Relaxed structures: Rb2PbO3

A uniaxial stress strained Rb2PbO3 along [100]. Positive strain is tensile. Indices refer to the conventional cell of the ordered crystal (Cmcm). The atoms and the rest of the lattice relaxed, so that the only stress is the imposed one.

Rb2PbO3 (Cmcm), -0.8% uniaxial strain along [100], relaxed in PBEsol (VASP):
{"group": "Cmcm", "cell": {"a": 10.695, "b": 7.496, "c": 6.027}, "sites": [["O", "4c", 0, 0.3641, 0.25], ["O", "8e", 0.1336, 0, 0], ["Pb", "4c", 0, 0.0931, 0.25], ["Rb", "8g", 0.1625, 0.3546, 0.75]]}

Rb2PbO3 (Cmcm), +0.8% uniaxial strain along [100], relaxed in PBEsol (VASP):
{"group": "Cmcm", "cell": {"a": 10.868, "b": 7.447, "c": 6.027}, "sites": [["O", "4c", 0, 0.3663, 0.25], ["O", "8e", 0.1319, 0, 0], ["Pb", "4c", 0, 0.0936, 0.25], ["Rb", "8g", 0.1631, 0.355, 0.75]]}

Rb2PbO3 (Cmcm), +1.6% uniaxial strain along [100], relaxed in PBEsol (VASP):
{"group": "Cmcm", "cell": {"a": 10.954, "b": 7.424, "c": 6.027}, "sites": [["O", "4c", 0, 0.3673, 0.25], ["O", "8e", 0.131, 0, 0], ["Pb", "4c", 0, 0.0938, 0.25], ["Rb", "8g", 0.1634, 0.3551, 0.75]]}

Rb2PbO3 (Cmcm), +1.6% uniaxial strain along [100], other dimensions held, relaxed in PBEsol (VASP):
{"group": "Cmcm", "cell": {"a": 10.954, "b": 7.472, "c": 6.027}, "sites": [["O", "4c", 0, 0.3657, 0.25], ["O", "8e", 0.131, 0, 0], ["Pb", "4c", 0, 0.0935, 0.25], ["Rb", "8g", 0.1631, 0.3556, 0.75]]}
